Relaxed structures: NbMo3S2Se6

One point defect at a time was put into NbMo3S2Se6: S vacancy (site 1 of 2); Mo vacancy (site 3 of 3); Mo interstitial. The perfect cell has 36 atoms. Its lattice was held, and the atoms relaxed.

NbMo3S2Se6 (P3m1), relaxed in r2SCAN+rVV10 (VASP):
{"group": "P3m1", "cell": {"a": 3.313, "c": 25.665}, "sites": [["Mo", "1a", 0, 0, 0.6266], ["Mo", "1b", "1/3", "2/3", 0.3815], ["Mo", "1b", "1/3", "2/3", 0.871], ["Nb", "1a", 0, 0, 0.1255], ["S", "1a", 0, 0, 0.4398], ["S", "1b", "1/3", "2/3", 0.6849], ["Se", "1a", 0, 0, 0.3163], ["Se", "1a", 0, 0, 0.8064], ["Se", "1a", 0, 0, 0.9355], ["Se", "1b", "1/3", "2/3", 0.0588], ["Se", "1b", "1/3", "2/3", 0.1924], ["Se", "1b", "1/3", "2/3", 0.5614]]}

NbMo3S2Se6 (P3m1), relaxed in rev-vdW-DF2 (VASP):
{"group": "P3m1", "cell": {"a": 3.304, "c": 25.497}, "sites": [["Mo", "1a", 0, 0, 0.3732], ["Mo", "1b", "1/3", "2/3", 0.1291], ["Mo", "1b", "1/3", "2/3", 0.6186], ["Nb", "1a", 0, 0, 0.8744], ["S", "1a", 0, 0, 0.5595], ["S", "1b", "1/3", "2/3", 0.3141], ["Se", "1a", 0, 0, 0.0634], ["Se", "1a", 0, 0, 0.1948], ["Se", "1a", 0, 0, 0.685], ["Se", "1b", "1/3", "2/3", 0.4395], ["Se", "1b", "1/3", "2/3", 0.8062], ["Se", "1b", "1/3", "2/3", 0.9423]]}

A neutral S vacancy (site 1 of 2) in NbMo3S2Se6 (P3m1), 36-atom cell, relaxed in r2SCAN+rVV10 (VASP):
{"group": "P31m", "cell": {"a": 5.738, "c": 25.665}, "sites": [["Mo", "1a", 0, 0, 0.1295], ["Mo", "1a", 0, 0, 0.6186], ["Mo", "2b", "1/3", "2/3", 0.1296], ["Mo", "2b", "1/3", "2/3", 0.6185], ["Mo", "3c", 0, 0.3469, 0.3732], ["Nb", "3c", 0, 0.3333, 0.8746], ["S", "2b", "1/3", "2/3", 0.3148], ["S", "3c", 0, 0.3328, 0.5602], ["Se", "1a", 0, 0, 0.4327], ["Se", "1a", 0, 0, 0.8077], ["Se", "1a", 0, 0, 0.9414], ["Se", "2b", "1/3", "2/3", 0.4398], ["Se", "2b", "1/3", "2/3", 0.8077], ["Se", "2b", "1/3", "2/3", 0.9414], ["Se", "3c", 0, 0.3331, 0.1942], ["Se", "3c", 0, 0.3334, 0.065], ["Se", "3c", 0, 0.3335, 0.6837]]}

A neutral S vacancy (site 1 of 2) in NbMo3S2Se6 (P3m1), 36-atom cell, relaxed in rev-vdW-DF2 (VASP):
{"group": "P31m", "cell": {"a": 5.723, "c": 25.497}, "sites": [["Mo", "1a", 0, 0, 0.1291], ["Mo", "1a", 0, 0, 0.6186], ["Mo", "2b", "1/3", "2/3", 0.1292], ["Mo", "2b", "1/3", "2/3", 0.6185], ["Mo", "3c", 0, 0.3458, 0.3733], ["Nb", "3c", 0, 0.3333, 0.8746], ["S", "2b", "1/3", "2/3", 0.3141], ["S", "3c", 0, 0.3328, 0.5594], ["Se", "1a", 0, 0, 0.4345], ["Se", "1a", 0, 0, 0.8064], ["Se", "1a", 0, 0, 0.9425], ["Se", "2b", "1/3", "2/3", 0.4409], ["Se", "2b", "1/3", "2/3", 0.8064], ["Se", "2b", "1/3", "2/3", 0.9425], ["Se", "3c", 0, 0.3332, 0.1949], ["Se", "3c", 0, 0.3333, 0.0635], ["Se", "3c", 0, 0.3335, 0.6849]]}

A neutral Mo vacancy (site 3 of 3) in NbMo3S2Se6 (P3m1), 36-atom cell, relaxed in r2SCAN+rVV10 (VASP):
{"group": "P31m", "cell": {"a": 5.738, "c": 25.665}, "sites": [["Mo", "1a", 0, 0, 0.1299], ["Mo", "2b", "1/3", "2/3", 0.1298], ["Mo", "2b", "1/3", "2/3", 0.6116], ["Mo", "3c", 0, 0.3335, 0.3755], ["Nb", "3c", 0, 0.3338, 0.8735], ["S", "1a", 0, 0, 0.3171], ["S", "2b", "1/3", "2/3", 0.3171], ["S", "3c", 0, 0.3376, 0.5602], ["Se", "1a", 0, 0, 0.4405], ["Se", "1a", 0, 0, 0.8064], ["Se", "1a", 0, 0, 0.9403], ["Se", "2b", "1/3", "2/3", 0.4407], ["Se", "2b", "1/3", "2/3", 0.8069], ["Se", "2b", "1/3", "2/3", 0.9406], ["Se", "3c", 0, 0.3333, 0.0653], ["Se", "3c", 0, 0.3334, 0.1944], ["Se", "3c", 0, 0.3774, 0.6824]]}

A neutral Mo vacancy (site 3 of 3) in NbMo3S2Se6 (P3m1), 36-atom cell, relaxed in rev-vdW-DF2 (VASP):
{"group": "P31m", "cell": {"a": 5.723, "c": 25.497}, "sites": [["Mo", "1a", 0, 0, 0.1299], ["Mo", "2b", "1/3", "2/3", 0.1299], ["Mo", "2b", "1/3", "2/3", 0.6123], ["Mo", "3c", 0, 0.3336, 0.3759], ["Nb", "3c", 0, 0.3342, 0.8728], ["S", "1a", 0, 0, 0.3168], ["S", "2b", "1/3", "2/3", 0.3167], ["S", "3c", 0, 0.3374, 0.5593], ["Se", "1a", 0, 0, 0.4421], ["Se", "1a", 0, 0, 0.8047], ["Se", "1a", 0, 0, 0.9408], ["Se", "2b", "1/3", "2/3", 0.4423], ["Se", "2b", "1/3", "2/3", 0.8049], ["Se", "2b", "1/3", "2/3", 0.9413], ["Se", "3c", 0, 0.3333, 0.0641], ["Se", "3c", 0, 0.3334, 0.1956], ["Se", "3c", 0, 0.3562, 0.683]]}

A neutral Mo interstitial in NbMo3S2Se6 (P3m1), 36-atom cell, relaxed in r2SCAN+rVV10 (VASP):
{"group": "P31m", "cell": {"a": 5.738, "c": 25.665}, "sites": [["Mo", "1a", 0, 0, 0.372], ["Mo", "1a", 0, 0, 0.6176], ["Mo", "1a", 0, 0, 0.7452], ["Mo", "2b", "1/3", "2/3", 0.372], ["Mo", "2b", "1/3", "2/3", 0.6165], ["Mo", "3c", 0, 0.6667, 0.1273], ["Nb", "1a", 0, 0, 0.872], ["Nb", "2b", "1/3", "2/3", 0.8725], ["S", "3c", 0, 0.331, 0.5588], ["S", "3c", 0, 0.6667, 0.3135], ["Se", "1a", 0, 0, 0.0628], ["Se", "1a", 0, 0, 0.1919], ["Se", "2b", "1/3", "2/3", 0.0628], ["Se", "2b", "1/3", "2/3", 0.1919], ["Se", "3c", 0, 0.3395, 0.6827], ["Se", "3c", 0, 0.6602, 0.8051], ["Se", "3c", 0, 0.6665, 0.4369], ["Se", "3c", 0, 0.6676, 0.9396]]}

A neutral Mo interstitial in NbMo3S2Se6 (P3m1), 36-atom cell, relaxed in rev-vdW-DF2 (VASP):
{"group": "P31m", "cell": {"a": 5.723, "c": 25.497}, "sites": [["Mo", "1a", 0, 0, 0.3717], ["Mo", "1a", 0, 0, 0.6167], ["Mo", "1a", 0, 0, 0.7446], ["Mo", "2b", "1/3", "2/3", 0.3717], ["Mo", "2b", "1/3", "2/3", 0.6148], ["Mo", "3c", 0, 0.6666, 0.1278], ["Nb", "1a", 0, 0, 0.8728], ["Nb", "2b", "1/3", "2/3", 0.8737], ["S", "3c", 0, 0.3298, 0.5565], ["S", "3c", 0, 0.6668, 0.3124], ["Se", "1a", 0, 0, 0.0621], ["Se", "1a", 0, 0, 0.1934], ["Se", "2b", "1/3", "2/3", 0.0621], ["Se", "2b", "1/3", "2/3", 0.1935], ["Se", "3c", 0, 0.3429, 0.6827], ["Se", "3c", 0, 0.6584, 0.8051], ["Se", "3c", 0, 0.6664, 0.4378], ["Se", "3c", 0, 0.6682, 0.9418]]}
